Relaxed structures: SiGe

In SiGe, every Ge atom was replaced by C or Sn. Each began in the structure of SiGe, and the atoms and the lattice relaxed within its symmetry.

SiC (Cm), relaxed in PBEsol (VASP):
{"group": "Cm", "cell": {"a": 10.459, "b": 2.94, "c": 5.703, "beta": 96.4}, "sites": [["C", "2a", 0.1397, 0.5, 0.85], ["C", "2a", 0.2904, 0.5, 0.8942], ["C", "2a", 0.334, 0, 0.5138], ["C", "2a", 0.3662, 0.5, 0.6675], ["Si", "2a", 0.0518, 0, 0.7061], ["Si", "2a", 0.0632, 0.5, 0.1229], ["Si", "2a", 0.1612, 0, 0.3902], ["Si", "2a", 0.3435, 0, 0.1051]]}

SiSn (Cm), relaxed in PBEsol (VASP):
{"group": "Cm", "cell": {"a": 14.042, "b": 4.214, "c": 7.337, "beta": 99.85}, "sites": [["Si", "2a", 0.0569, 0.5, 0.2047], ["Si", "2a", 0.0688, 0, 0.6685], ["Si", "2a", 0.1122, 0, 0.3654], ["Si", "2a", 0.3867, 0, 0.1377], ["Sn", "2a", 0.1195, 0.5, 0.8776], ["Sn", "2a", 0.2998, 0, 0.4159], ["Sn", "2a", 0.323, 0.5, 0.9583], ["Sn", "2a", 0.3832, 0.5, 0.622]]}
